Crystal record: Ca2Zn3Ge (Pmc21)

The starting structure is a calculated one, made by putting other elements into a structure from the Materials Project or the Crystallography Open Database and relaxing it with the learned potential PET-OMat.

How was it computed?
We optimised the atoms and lattice with plane-wave r2SCAN in our DFT code, keeping the symmetry. We then ran the hybrid HSE06 (our DFT code) on the result. For comparison we relaxed it with PBEsol (our DFT code) and the machine-learned potential PET-OMat-S.

Computing times, on virtual CPUs of a shared AMD EPYC server
Method | k-points | One run
r2SCAN (our DFT code) | 7×4×4 | 1.9 min on 1 CPU
r2SCAN (VASP) | 7×4×4 | not given
PBEsol (our DFT code) | 7×4×4 | 71 s on 1 CPU
r2SCAN+SOC (our DFT code) | 7×4×4 | 2.7 min on 2 CPUs
HSE06 (our DFT code) | 7×4×4 | 2.2 min on 6 CPUs
PET-OMat-S | n/a | under 1 s on 1 CPU
One run is the wall time to compute the 12-atom cell from scratch, at fixed geometry with those k-points, plus any analysis of its bands, orbitals and charges, which differs between methods.

HSE06 tends to make a metal's bands too wide and its moments too large, so a GGA is often nearer to measurement. The density of states is a broadened average over interpolated bands, and can be 20% or more from the value at the Fermi level itself.

Where are the atoms?
The crystal is orthorhombic, Pmc21 (No. 26), with a = 4.398 Å, b = 7.740 Å, c = 7.207 Å. Its sites are Ca 2a (0, 0.043, 0.001), 2b (1/2, 0.459, 0.004); Zn 2a (0, 0.337, 0.303), 2a (0, 0.659, 0.210), 2b (1/2, 0.173, 0.686); Ge 2b (1/2, 0.157, 0.302).

What does the calculation predict?
Property | r2SCAN | HSE06 | PBEsol | PET-OMat-S
Formation energy (eV/atom) | −0.454 | n/a | −0.422 | −0.411
Volume per atom (Å³) | 20.44 | n/a | 19.90 | 21.22
Bulk modulus (GPa) | n/a | n/a | 56 | 46
Density of states within 0.4 eV of E_F (states/eV per atom) | 0.33 | 0.29 | 0.38 | n/a
Shear modulus (GPa) | n/a | n/a | 37 | 30
Debye temperature from elasticity (K) | n/a | n/a | 335 | 306
Highest phonon at Γ (cm⁻¹) | n/a | n/a | 222 | 203

It has no band gap in r2SCAN. It has none in HSE06 either.

What is known of its stability?
At 0 K, PBEsol finds no imaginary vibration at the zone centre.